Relaxed structures: C8H6S2

In C8H6S2, every S atom was replaced by O, Se or Te. Each began in the structure of C8H6S2, and the atoms and the lattice relaxed within its symmetry.

C8H6S2 (P21/c), relaxed in r2SCAN+D3(BJ)-ATM:
{"group": "P2_1/c", "cell": {"a": 8.361, "b": 5.827, "c": 8.027, "beta": 108.78}, "sites": [["C", "4e", 0.0786, 0.5242, 0.0677], ["C", "4e", 0.1231, 0.7137, 0.1756], ["C", "4e", 0.2892, 0.7013, 0.2952], ["C", "4e", 0.3708, 0.5038, 0.2774], ["H", "4e", 0.0386, 0.6433, 0.6688], ["H", "4e", 0.3458, 0.6665, 0.8906], ["H", "4e", 0.497, 0.0517, 0.8502], ["S", "4e", 0.2446, 0.1693, 0.6157]]}

C8H6O2 (P21/c), relaxed in r2SCAN+D3(BJ):
{"group": "P2_1/c", "cell": {"a": 7.458, "b": 5.168, "c": 9.099, "beta": 115.45}, "sites": [["C", "4e", 0.0728, 0.5533, 0.0737], ["C", "4e", 0.0804, 0.7272, 0.6602], ["C", "4e", 0.2676, 0.7322, 0.799], ["C", "4e", 0.361, 0.5479, 0.2878], ["H", "4e", 0.0333, 0.0814, 0.8719], ["H", "4e", 0.3251, 0.5883, 0.8936], ["H", "4e", 0.4954, 0.5351, 0.6404], ["O", "4e", 0.2441, 0.0857, 0.6506]]}

C8H6O2 (P21/c), relaxed in r2SCAN+D3(BJ)-ATM:
{"group": "P2_1/c", "cell": {"a": 7.493, "b": 5.196, "c": 9.106, "beta": 115.3}, "sites": [["C", "4e", 0.0725, 0.5527, 0.0735], ["C", "4e", 0.081, 0.7291, 0.6602], ["C", "4e", 0.2671, 0.7349, 0.7983], ["C", "4e", 0.3593, 0.546, 0.2868], ["H", "4e", 0.0315, 0.0832, 0.8714], ["H", "4e", 0.3245, 0.5922, 0.893], ["H", "4e", 0.4979, 0.5371, 0.642], ["O", "4e", 0.2426, 0.0866, 0.6498]]}

C8H6O2 (P21/c), relaxed in HSE06+D3(BJ):
{"group": "P2_1/c", "cell": {"a": 7.603, "b": 5.294, "c": 9.128, "beta": 116.33}, "sites": [["C", "4e", 0.0727, 0.5554, 0.0732], ["C", "4e", 0.0766, 0.7314, 0.6582], ["C", "4e", 0.2646, 0.7267, 0.7955], ["C", "4e", 0.3609, 0.5647, 0.2838], ["H", "4e", 0.0397, 0.0951, 0.8735], ["H", "4e", 0.3203, 0.5847, 0.8895], ["H", "4e", 0.4938, 0.5089, 0.6449], ["O", "4e", 0.2457, 0.0697, 0.6489]]}

C8H6Se2 (P21/c), relaxed in r2SCAN+D3(BJ)-ATM:
{"group": "P2_1/c", "cell": {"a": 9.238, "b": 5.802, "c": 7.895, "beta": 112.91}, "sites": [["C", "4e", 0.079, 0.5171, 0.0645], ["C", "4e", 0.1392, 0.6928, 0.189], ["C", "4e", 0.3024, 0.6802, 0.2972], ["C", "4e", 0.3774, 0.0051, 0.7624], ["H", "4e", 0.0663, 0.6679, 0.7026], ["H", "4e", 0.3625, 0.6917, 0.9006], ["H", "4e", 0.4995, 0.0529, 0.8285], ["Se", "4e", 0.2397, 0.1922, 0.5793]]}

C8H6Te2 (P21/c), relaxed in r2SCAN+D3(BJ)-ATM:
{"group": "P2_1/c", "cell": {"a": 9.617, "b": 5.895, "c": 8.219, "beta": 111.47}, "sites": [["C", "4e", 0.0788, 0.0094, 0.5212], ["C", "4e", 0.1541, 0.1697, 0.4638], ["C", "4e", 0.3122, 0.1586, 0.5234], ["C", "4e", 0.3821, 0.5122, 0.1355], ["H", "4e", 0.0939, 0.1971, 0.8741], ["H", "4e", 0.3743, 0.218, 0.979], ["H", "4e", 0.4993, 0.0456, 0.3105], ["Te", "4e", 0.2319, 0.7154, 0.1913]]}

C8H6Se2 (P21/c), held on the lattice of C8H6S2, relaxed in r2SCAN+D3(BJ)-ATM:
{"group": "P2_1/c", "cell": {"a": 8.344, "b": 5.834, "c": 8.029, "beta": 108.6}, "sites": [["C", "4e", 0.079, 0.519, 0.0669], ["C", "4e", 0.1283, 0.6999, 0.1813], ["C", "4e", 0.2949, 0.6864, 0.3005], ["C", "4e", 0.3826, 0.0045, 0.7837], ["H", "4e", 0.0451, 0.657, 0.6803], ["H", "4e", 0.3479, 0.6818, 0.8975], ["H", "4e", 0.4912, 0.5554, 0.6403], ["Se", "4e", 0.2549, 0.1961, 0.6067]]}
